Relaxed structures: NbWSn2S8

A uniaxial stress strained NbWSn2S8 along [100]. Positive strain is tensile. Indices refer to the conventional cell of the ordered crystal (Cm). The atoms and the rest of the lattice relaxed, so that the only stress is the imposed one.

NbWSn2S8 (Cm), +1% uniaxial strain along [100], relaxed in PBE+D3(BJ) (GPAW):
{"group": "Cm", "cell": {"a": 12.374, "b": 6.828, "c": 6.238, "beta": 110.52}, "sites": [["Nb", "2a", 0.0135, 0, 0.0049], ["S", "2a", 0.1283, 0.5, 0.7806], ["S", "2a", 0.1311, 0, 0.7726], ["S", "2a", 0.3585, 0.5, 0.6099], ["S", "2a", 0.3599, 0, 0.6156], ["S", "4b", 0.1371, 0.2593, 0.2334], ["S", "4b", 0.3724, 0.2424, 0.0456], ["Sn", "4b", 0.4855, 0.2508, 0.4923], ["W", "2a", 0.0064, 0.5, 0.9988]]}

NbWSn2S8 (Cm), +2% uniaxial strain along [100], relaxed in PBE+D3(BJ) (GPAW):
{"group": "Cm", "cell": {"a": 12.497, "b": 6.827, "c": 6.233, "beta": 111.01}, "sites": [["Nb", "2a", 0.0137, 0, 0.0053], ["S", "2a", 0.1274, 0.5, 0.7811], ["S", "2a", 0.1303, 0, 0.773], ["S", "2a", 0.3591, 0.5, 0.6091], ["S", "2a", 0.3604, 0, 0.6141], ["S", "4b", 0.1366, 0.2592, 0.2345], ["S", "4b", 0.3735, 0.2422, 0.0447], ["Sn", "4b", 0.4851, 0.2509, 0.4926], ["W", "2a", 0.0066, 0.5, 0.999]]}

NbWSn2S8 (Cm), +3% uniaxial strain along [100], relaxed in PBE+D3(BJ) (GPAW):
{"group": "Cm", "cell": {"a": 12.619, "b": 6.825, "c": 6.232, "beta": 111.49}, "sites": [["Nb", "2a", 0.0139, 0, 0.0056], ["S", "2a", 0.1264, 0.5, 0.7816], ["S", "2a", 0.1294, 0, 0.7733], ["S", "2a", 0.3597, 0.5, 0.608], ["S", "2a", 0.361, 0, 0.6129], ["S", "4b", 0.1361, 0.259, 0.2357], ["S", "4b", 0.3745, 0.242, 0.0437], ["Sn", "4b", 0.4846, 0.251, 0.4928], ["W", "2a", 0.0069, 0.5, 0.9994]]}

NbWSn2S8 (Cm), +3% uniaxial strain along [100], other dimensions held, relaxed in PBE+D3(BJ) (GPAW):
{"group": "Cm", "cell": {"a": 12.619, "b": 6.829, "c": 6.265, "beta": 110.64}, "sites": [["Nb", "2a", 0.0144, 0, 0.0047], ["S", "2a", 0.1256, 0.5, 0.7792], ["S", "2a", 0.1282, 0, 0.7694], ["S", "2a", 0.3603, 0.5, 0.612], ["S", "2a", 0.3619, 0, 0.6186], ["S", "4b", 0.1355, 0.2589, 0.2323], ["S", "4b", 0.3756, 0.2424, 0.0462], ["Sn", "4b", 0.4838, 0.2508, 0.4925], ["W", "2a", 0.0076, 0.5, 0.9993]]}
